Relaxed structures: LiSc2RuO6

In LiSc2RuO6, one Sc atom in 8 was replaced by Ca, Ti or Zr. All runs used one cell of 40 atoms, in which the atoms and the lattice relaxed.

LiSc2RuO6 (P21/c), spin-polarized, not the ground state, relaxed in r2SCAN:
{"group": "P2_1/c", "cell": {"a": 5.019, "b": 5.319, "c": 9.053, "beta": 121.12}, "sites": [["Li", "2a", 0, 0, 0], ["O", "4e", 0.1306, 0.6917, 0.9366], ["O", "4e", 0.2256, 0.2065, 0.9071], ["O", "4e", 0.4285, 0.5789, 0.7717], ["Ru", "2d", 0.5, 0, 0.5], ["Sc", "4e", 0.2016, 0.572, 0.2389]]}

LiSc2RuO6 (P21/c), spin-polarized, not the ground state, relaxed in PBEsol:
{"group": "P2_1/c", "cell": {"a": 4.991, "b": 5.307, "c": 8.992, "beta": 121.23}, "sites": [["Li", "2a", 0, 0, 0], ["O", "4e", 0.1283, 0.6914, 0.936], ["O", "4e", 0.2269, 0.2051, 0.9079], ["O", "4e", 0.4268, 0.5772, 0.7699], ["Ru", "2d", 0.5, 0, 0.5], ["Sc", "4e", 0.2014, 0.5741, 0.2393]]}

LiSc2RuO6 (P21/c), spin-polarized, not the ground state, relaxed in HSE06:
{"group": "P2_1/c", "cell": {"a": 5.01, "b": 5.279, "c": 9.164, "beta": 120.75}, "sites": [["Li", "2a", 0, 0, 0], ["O", "4e", 0.1355, 0.6949, 0.9363], ["O", "4e", 0.2196, 0.2116, 0.9026], ["O", "4e", 0.4393, 0.5862, 0.7797], ["Ru", "2d", 0.5, 0, 0.5], ["Sc", "4e", 0.1995, 0.5675, 0.2385]]}

LiSc2RuO6 (P21/c), spin-polarized, not the ground state, relaxed in HSEsol:
{"group": "P2_1/c", "cell": {"a": 4.976, "b": 5.265, "c": 8.967, "beta": 121.04}, "sites": [["Li", "2a", 0, 0, 0], ["O", "4e", 0.1332, 0.6919, 0.9375], ["O", "4e", 0.2251, 0.2087, 0.9061], ["O", "4e", 0.4299, 0.5802, 0.7733], ["Ru", "2d", 0.5, 0, 0.5], ["Sc", "4e", 0.2007, 0.5716, 0.2383]]}

Ca substituting for Sc in LiSc2RuO6 (P21/c), 1 in 8, spin-polarized, not the ground state, relaxed in r2SCAN:
40
Lattice="-5.0672 5.3652 0.0021 -5.0611 -5.3593 -0.004 0.3145 0.0043 7.6849" pbc="T T T"
Ru -7.57 -2.654 0.016
Li -5.049 -0.01 0.047
O -5.915 1.732 0.344
O -6.089 -3.763 0.449
O -1.574 -1.109 0.637
O -6.723 -1.037 0.653
O -3.021 -3.12 1.743
O -3.225 2.334 1.784
Sc -5.191 3.081 1.81
Ca -5.086 -2.3 1.899
Sc -2.233 0.391 1.939
Sc -7.364 0.343 2.042
O -9.285 -0.397 2.095
O -4.16 -0.244 2.105
O -5.841 1.582 3.122
O -5.953 -3.903 3.217
O -1.412 -1.069 3.293
O -6.537 -0.941 3.463
Ru -4.912 0.046 3.848
Li -2.43 2.673 3.813
Ru 0.102 -0.033 3.869
Li -7.396 2.669 3.869
O -8.466 1.035 4.337
O -3.382 1.052 4.43
O -3.985 -1.556 4.522
O -3.995 3.784 4.566
Sc -7.541 -0.402 5.645
O -5.637 0.412 5.618
O -0.577 0.374 5.637
Sc -2.522 -0.39 5.727
Sc -4.629 -3.067 5.829
O -6.547 -2.28 5.931
Sc -4.65 2.277 5.92
O -6.582 3.09 5.861
O -8.221 1.125 6.96
O -3.138 1.117 7.033
O -3.75 -1.658 7.168
O -3.763 3.726 7.183
Li 0.279 -0.014 7.593
Ru -7.244 2.665 7.648

Ca substituting for Sc in LiSc2RuO6 (P21/c), 1 in 8, spin-polarized, not the ground state, relaxed in PBEsol:
40
Lattice="-5.0416 5.3567 0.0085 -5.0301 -5.3457 -0.0023 0.3067 0.0075 7.6246" pbc="T T T"
Ru -7.53 -2.649 0.014
Li -5.029 -0.009 0.032
O -6.042 -3.75 0.444
O -5.879 1.728 0.359
O -1.566 -1.099 0.63
O -6.687 -1.027 0.641
O -3.004 -3.099 1.749
O -3.208 2.334 1.782
Sc -5.161 3.088 1.807
Ca -5.061 -2.282 1.882
Sc -2.222 0.403 1.922
Sc -7.312 0.358 2.015
O -9.228 -0.38 2.073
O -4.143 -0.235 2.084
O -5.808 1.591 3.111
O -5.92 -3.882 3.192
O -1.414 -1.06 3.263
O -6.515 -0.928 3.44
Ru -4.89 0.049 3.825
Ru 0.102 -0.029 3.837
Li -7.367 2.668 3.838
Li -2.411 2.672 3.795
O -8.418 1.043 4.324
O -3.359 1.052 4.401
O -3.971 -1.554 4.489
O -3.982 3.774 4.53
Sc -7.506 -0.403 5.613
O -5.609 0.408 5.595
O -0.58 0.369 5.603
Sc -2.513 -0.395 5.684
Sc -4.609 -3.069 5.79
O -6.551 3.082 5.814
O -6.519 -2.277 5.869
Sc -4.629 2.268 5.872
O -8.175 1.122 6.926
O -3.127 1.109 6.984
O -3.742 -1.653 7.114
O -3.76 3.72 7.13
Li 0.284 -0.009 7.551
Ru -7.21 2.67 7.598

Ca substituting for Sc in LiSc2RuO6 (P21/c), 1 in 8, spin-polarized, not the ground state, relaxed in HSE06:
40
Lattice="-5.074 5.3148 -0.0105 -5.0651 -5.3064 0.0173 0.3083 -0.0202 7.87" pbc="T T T"
Ru -7.559 -2.574 0.078
Li -4.948 0.033 0.237
O -5.879 1.762 0.222
O -6.137 -3.723 0.522
O -1.568 -1.118 0.667
O -6.753 -1.073 0.826
O -3.006 -3.191 1.645
O -3.277 2.272 1.715
Sc -5.291 3.012 1.83
Ca -5.034 -2.348 2.002
Sc -2.219 0.334 1.981
O -9.343 -0.494 2.215
O -4.137 -0.28 2.208
Sc -7.477 0.298 2.288
O -5.88 1.507 3.137
O -6.006 -3.913 3.28
O -1.422 -1.113 3.371
O -6.515 -1.008 3.595
Li -2.498 2.609 3.841
Ru -4.92 0.032 3.95
Ru 0.055 -0.074 3.962
Li -7.28 2.611 4.125
O -8.477 0.986 4.321
O -3.436 1.055 4.568
O -3.973 -1.53 4.67
O -4.009 3.742 4.704
Sc -7.582 -0.399 5.731
O -5.691 0.444 5.662
O -0.596 0.431 5.715
Sc -2.542 -0.359 5.873
Sc -4.61 -3.007 5.953
O -6.583 3.109 6.002
Sc -4.654 2.259 6.093
O -6.511 -2.206 6.254
O -8.255 1.141 6.986
O -3.104 1.164 7.172
O -3.725 -1.627 7.335
O -3.693 3.728 7.32
Li 0.23 -0.031 7.697
Ru -7.247 2.609 7.765

Ca substituting for Sc in LiSc2RuO6 (P21/c), 1 in 8, spin-polarized, not the ground state, relaxed in HSEsol:
40
Lattice="-5.0407 5.3158 -0.0098 -5.0089 -5.2858 -0.002 0.3196 -0.0064 7.6607" pbc="T T T"
Ru -7.498 -2.59 0.029
Li -4.981 0.012 0.107
O -5.857 1.747 0.278
O -6.053 -3.699 0.468
O -1.548 -1.097 0.631
O -6.685 -1.05 0.711
O -2.962 -3.098 1.702
O -3.216 2.308 1.715
Sc -5.213 3.053 1.795
Ca -5.002 -2.286 1.916
Sc -2.201 0.363 1.932
O -9.231 -0.412 2.088
O -4.121 -0.226 2.099
Sc -7.349 0.352 2.113
O -5.806 1.554 3.096
O -5.913 -3.86 3.198
O -1.405 -1.071 3.286
O -6.473 -0.945 3.469
Ru -4.871 0.049 3.838
Li -2.443 2.632 3.765
Ru 0.087 -0.048 3.854
Li -7.301 2.644 3.898
O -8.393 1.025 4.255
O -3.373 1.053 4.431
O -3.941 -1.53 4.503
O -3.974 3.744 4.546
Sc -7.5 -0.378 5.589
O -5.599 0.41 5.583
O -0.571 0.401 5.604
Sc -2.494 -0.387 5.696
Sc -4.549 -3.027 5.792
O -6.54 3.08 5.815
Sc -4.629 2.265 5.899
O -6.465 -2.221 5.997
O -8.167 1.137 6.879
O -3.074 1.157 6.994
O -3.689 -1.624 7.138
O -3.693 3.703 7.132
Li 0.281 -0.02 7.55
Ru -7.181 2.639 7.589

Ti substituting for Sc in LiSc2RuO6 (P21/c), 1 in 8, spin-polarized, not the ground state, relaxed in r2SCAN:
40
Lattice="-4.9854 5.2639 -0.0323 -5.0048 -5.2822 -0.0082 0.3414 -0.0175 7.8415" pbc="T T T"
Ru -7.493 -2.646 0.013
Li -9.942 0.012 0.019
Li -4.94 -0.018 0.092
O -6.037 1.568 0.539
O -5.883 -3.619 0.602
O -1.594 -1.087 0.732
O -6.453 -1.181 0.853
O -3.407 -3.053 1.694
O -3.239 2.171 1.778
Sc -5.134 3.004 1.833
Ti -5.162 -2.343 1.91
O -4.161 -0.545 2.101
O -9.104 -0.448 2.084
Sc -2.256 0.335 2.066
Sc -7.216 0.385 2.066
O -5.732 -3.64 3.164
O -5.762 1.529 3.154
O -6.367 -1.075 3.401
O -1.382 -1.026 3.4
Li -2.454 2.65 3.736
Ru -9.797 -0.022 3.862
Ru -4.823 -0.039 3.897
Li -7.179 2.6 4.057
O -8.203 0.974 4.311
O -3.252 0.991 4.356
O -3.854 -1.57 4.611
O -3.869 3.701 4.612
O -5.528 0.412 5.641
Sc -7.441 -0.419 5.738
O -0.533 0.434 5.658
Sc -2.431 -0.374 5.768
Sc -4.554 -3.009 5.899
Sc -4.493 2.244 5.936
O -6.403 3.034 6.028
O -6.423 -2.211 6.109
O -8.115 1.078 7.004
O -3.098 1.078 7.08
O -3.683 -1.59 7.22
O -3.709 3.64 7.319
Ru -2.201 -2.645 7.795

Ti substituting for Sc in LiSc2RuO6 (P21/c), 1 in 8, spin-polarized, not the ground state, relaxed in PBEsol:
40
Lattice="-4.9484 5.2497 -0.0273 -4.9739 -5.2738 -0.0032 0.3315 -0.0174 7.7894" pbc="T T T"
Li -4.942 -5.242 0.046
Ru -2.476 2.628 0.021
Li -4.917 -0.019 0.078
O -5.857 -3.613 0.613
O -5.986 1.559 0.556
O -1.584 -1.077 0.726
O -6.422 -1.172 0.828
O -3.39 -3.036 1.7
O -3.223 2.177 1.777
Sc -5.111 3.002 1.837
Ti -5.142 -2.305 1.917
Sc -2.238 0.348 2.049
O -4.133 -0.535 2.071
O -9.049 -0.443 2.069
Sc -7.166 0.392 2.055
O -5.695 -3.641 3.158
O -5.724 1.528 3.152
O -6.323 -1.094 3.348
O -1.382 -1.023 3.377
Li -2.423 2.637 3.736
Ru -9.734 -0.027 3.847
Ru -4.787 -0.045 3.872
Li -7.138 2.59 4.032
O -8.142 0.964 4.295
O -3.224 0.993 4.354
O -3.825 -1.581 4.571
O -3.846 3.69 4.58
O -5.492 0.392 5.629
O -0.528 0.424 5.635
Sc -7.395 -0.423 5.718
Sc -2.422 -0.392 5.738
Sc -4.519 -3.011 5.859
Sc -4.462 2.217 5.886
O -6.356 3.014 5.99
O -6.391 -2.224 6.06
O -8.069 1.064 6.974
O -3.073 1.064 7.054
O -3.677 -1.586 7.164
O -3.686 3.633 7.264
Ru -2.197 -2.641 7.754

Ti substituting for Sc in LiSc2RuO6 (P21/c), 1 in 8, spin-polarized, not the ground state, relaxed in HSE06:
40
Lattice="-4.996 5.2228 -0.0306 -5.0031 -5.2294 -0.0265 0.3542 -0.0026 7.9777" pbc="T T T"
Ru -7.482 -2.615 0.004
Li -9.902 0.033 0.048
Li -4.887 -0.004 0.148
O -6.066 1.55 0.507
O -5.872 -3.61 0.625
O -1.594 -1.106 0.767
O -6.395 -1.183 0.908
O -3.404 -3.058 1.654
O -3.249 2.122 1.761
Sc -5.129 2.955 1.814
Ti -5.158 -2.347 1.906
Sc -2.232 0.329 2.084
Sc -7.188 0.355 2.054
O -4.129 -0.57 2.192
O -9.08 -0.469 2.172
O -5.778 1.497 3.131
O -5.736 -3.639 3.159
O -6.343 -1.065 3.447
O -1.323 -1.016 3.439
Li -2.507 2.651 3.743
Ru -9.792 -0.01 3.916
Ru -4.831 -0.025 3.95
Li -7.164 2.583 4.124
O -8.267 1.003 4.405
O -3.289 1.008 4.415
O -3.856 -1.505 4.735
O -3.874 3.714 4.723
O -5.581 0.475 5.63
O -0.555 0.483 5.668
Sc -7.463 -0.397 5.865
Sc -2.457 -0.311 5.874
Sc -4.548 -2.939 6.016
Sc -4.496 2.262 6.081
O -6.412 3.069 6.182
O -6.39 -2.126 6.279
O -8.119 1.122 7.096
O -3.143 1.095 7.153
O -3.655 -1.552 7.361
O -3.717 3.65 7.424
Ru -2.19 -2.596 7.917

Ti substituting for Sc in LiSc2RuO6 (P21/c), 1 in 8, spin-polarized, not the ground state, relaxed in HSEsol:
40
Lattice="-4.9576 5.203 -0.0381 -4.9688 -5.2136 -0.0391 0.3682 0.0009 7.7954" pbc="T T T"
Ru -7.429 -2.611 -0.015
Li -9.879 0.025 -0.024
Li -4.86 -0.007 0.124
O -6.005 1.558 0.468
O -5.816 -3.579 0.595
O -1.592 -1.084 0.717
O -6.36 -1.159 0.839
O -3.366 -3.021 1.652
Sc -5.074 2.968 1.743
O -3.202 2.148 1.757
Ti -5.124 -2.299 1.862
Sc -7.142 0.376 1.995
Sc -2.207 0.357 2.028
O -4.1 -0.539 2.089
O -9.026 -0.442 2.068
O -5.679 -3.615 3.11
O -5.714 1.503 3.062
O -6.282 -1.066 3.336
O -1.32 -0.997 3.367
Li -2.445 2.633 3.7
Ru -9.712 -0.016 3.808
Ru -4.781 -0.021 3.846
Li -7.107 2.577 4.01
O -8.173 0.978 4.273
O -3.242 0.995 4.309
O -3.819 -1.513 4.587
O -3.838 3.689 4.599
O -5.516 0.44 5.532
O -0.513 0.45 5.598
Sc -7.398 -0.41 5.722
Sc -2.416 -0.332 5.735
Sc -4.507 -2.943 5.862
Sc -4.457 2.229 5.941
O -6.366 3.03 5.986
O -6.357 -2.156 6.063
O -8.042 1.104 6.941
O -3.093 1.075 7.011
O -3.633 -1.557 7.184
O -3.699 3.614 7.279
Ru -2.165 -2.585 7.734

Zr substituting for Sc in LiSc2RuO6 (P21/c), 1 in 8, spin-polarized, not the ground state, relaxed in r2SCAN:
40
Lattice="-5.0212 5.3262 -0.0006 -5.0234 -5.3284 -0.0269 0.3324 0.0192 7.7549" pbc="T T T"
Ru -2.506 -2.659 -0.011
Li -5.025 5.316 0.005
O -5.948 -3.693 0.453
O -5.975 1.646 0.481
O -6.586 -1.071 0.651
O -1.573 -1.099 0.719
O -3.237 -3.078 1.781
Zr -5.153 -2.238 1.786
O -3.219 2.246 1.754
Sc -5.117 3.046 1.839
Sc -7.245 0.381 1.986
Sc -2.229 0.396 2.001
O -9.152 -0.419 2.081
O -4.114 -0.425 2.097
O -5.776 -3.738 3.11
O -5.797 1.559 3.139
O -6.368 -1.07 3.263
O -1.38 -0.996 3.384
Li -7.321 -2.656 3.931
Ru -9.851 -0.003 3.851
Ru -4.848 0.017 3.885
Li -7.347 2.668 3.899
O -8.306 1.019 4.371
O -3.299 1.055 4.386
O -3.91 -1.541 4.625
O -3.901 3.78 4.598
O -0.536 0.441 5.639
Sc -2.438 -0.336 5.711
O -5.585 0.436 5.651
Sc -7.49 -0.369 5.769
Sc -4.589 -3.039 5.912
O -6.504 -2.243 5.931
Sc -4.582 2.297 5.903
O -6.509 3.107 5.982
O -8.14 1.116 7.045
O -3.146 1.078 7.021
O -3.782 3.708 7.249
O -3.801 -1.667 7.345
Li -4.765 0.03 7.598
Ru -2.214 2.664 7.723

Zr substituting for Sc in LiSc2RuO6 (P21/c), 1 in 8, spin-polarized, not the ground state, relaxed in PBEsol:
40
Lattice="-4.9936 5.3154 -0.0097 -4.999 -5.3205 -0.0143 0.3281 0.0036 7.6828" pbc="T T T"
Ru -2.496 -2.656 0.003
Li -4.997 5.304 0.001
O -5.932 -3.687 0.466
O -5.936 1.636 0.492
O -6.573 -1.081 0.646
O -1.569 -1.091 0.717
O -3.205 2.242 1.744
O -3.221 -3.064 1.8
Zr -5.123 -2.229 1.783
Sc -5.101 3.046 1.832
O -9.11 -0.416 2.042
Sc -7.212 0.395 1.978
Sc -2.21 0.401 2.002
O -4.1 -0.412 2.061
O -5.738 -3.725 3.104
O -5.762 1.564 3.129
O -6.345 -1.066 3.241
O -1.395 -0.999 3.366
Ru -9.8 -0.01 3.817
Ru -4.821 0.006 3.849
Li -7.286 -2.658 3.897
Li -7.315 2.653 3.855
O -8.241 1.004 4.329
O -3.263 1.033 4.322
O -3.88 3.751 4.536
O -3.892 -1.561 4.575
Sc -2.413 -0.371 5.643
O -5.555 0.408 5.608
O -0.528 0.421 5.607
Sc -7.46 -0.389 5.707
Sc -4.57 2.271 5.814
Sc -4.556 -3.056 5.855
O -6.47 -2.257 5.87
O -6.477 3.075 5.906
O -3.125 1.071 6.943
O -8.1 1.087 6.989
O -3.759 3.674 7.167
O -3.805 -1.686 7.289
Li -4.737 0.015 7.538
Ru -2.207 2.641 7.644

Zr substituting for Sc in LiSc2RuO6 (P21/c), 1 in 8, spin-polarized, not the ground state, relaxed in HSE06:
40
Lattice="-5.0357 5.2904 -0.0162 -5.0317 -5.2866 -0.0334 0.3499 0.0119 7.8706" pbc="T T T"
Ru -2.518 -2.633 0.004
Li -10.029 -0.006 0.021
O -5.961 -3.702 0.464
O -6.021 1.631 0.452
O -6.579 -1.069 0.7
O -1.575 -1.132 0.788
O -3.243 2.174 1.686
O -3.249 -3.106 1.757
Zr -5.167 -2.246 1.758
Sc -5.115 2.987 1.827
Sc -7.25 0.352 2.015
Sc -2.204 0.387 2.039
O -9.156 -0.457 2.134
O -4.075 -0.482 2.219
O -5.773 -3.731 3.107
O -5.798 1.511 3.119
O -6.322 -1.076 3.311
O -1.353 -0.992 3.462
Ru -9.855 0.004 3.875
Ru -4.846 0.013 3.936
Li -7.363 2.651 3.936
Li -7.259 -2.638 4.047
O -8.327 1.015 4.392
O -3.323 1.05 4.372
O -3.9 3.776 4.671
O -3.907 -1.488 4.771
O -5.631 0.473 5.631
O -0.526 0.489 5.647
Sc -7.546 -0.359 5.843
Sc -2.412 -0.286 5.751
Sc -4.593 -2.987 6.04
O -6.498 -2.185 6.045
Sc -4.594 2.326 6.001
O -6.527 3.141 6.127
O -3.195 1.085 7.014
O -8.147 1.144 7.095
O -3.785 3.703 7.313
O -3.805 -1.677 7.534
Li -4.788 0.024 7.645
Ru -2.203 2.636 7.82

Zr substituting for Sc in LiSc2RuO6 (P21/c), 1 in 8, spin-polarized, not the ground state, relaxed in HSEsol:
40
Lattice="-4.995 5.2808 -0.011 -4.9867 -5.273 -0.0418 0.35 0.0221 7.6825" pbc="T T T"
Ru -2.495 -2.63 -0.015
Li -4.999 5.269 -0.005
O -5.888 -3.675 0.44
O -5.952 1.645 0.43
O -1.574 -1.106 0.712
O -6.522 -1.043 0.65
O -3.205 -3.056 1.745
Zr -5.119 -2.219 1.727
O -3.18 2.221 1.723
Sc -5.06 3.022 1.768
O -9.086 -0.412 2.05
Sc -7.191 0.384 1.953
Sc -2.184 0.404 1.974
O -4.06 -0.432 2.105
O -5.717 -3.706 3.064
O -5.738 1.535 3.061
O -6.286 -1.046 3.234
O -1.346 -0.981 3.355
Ru -9.775 0.007 3.789
Ru -4.804 0.027 3.835
Li -7.253 -2.618 3.885
Li -7.282 2.652 3.855
O -8.249 1.013 4.299
O -3.284 1.041 4.293
O -3.88 -1.495 4.606
O -3.873 3.76 4.555
O -5.565 0.45 5.537
Sc -2.405 -0.313 5.648
O -0.513 0.446 5.572
Sc -7.466 -0.371 5.712
Sc -4.558 -2.998 5.866
O -6.454 -2.203 5.864
Sc -4.547 2.295 5.872
O -6.477 3.099 5.92
O -3.146 1.076 6.908
O -8.071 1.135 6.953
O -3.769 3.684 7.181
O -3.763 -1.659 7.307
Li -4.721 0.036 7.503
Ru -2.173 2.645 7.65
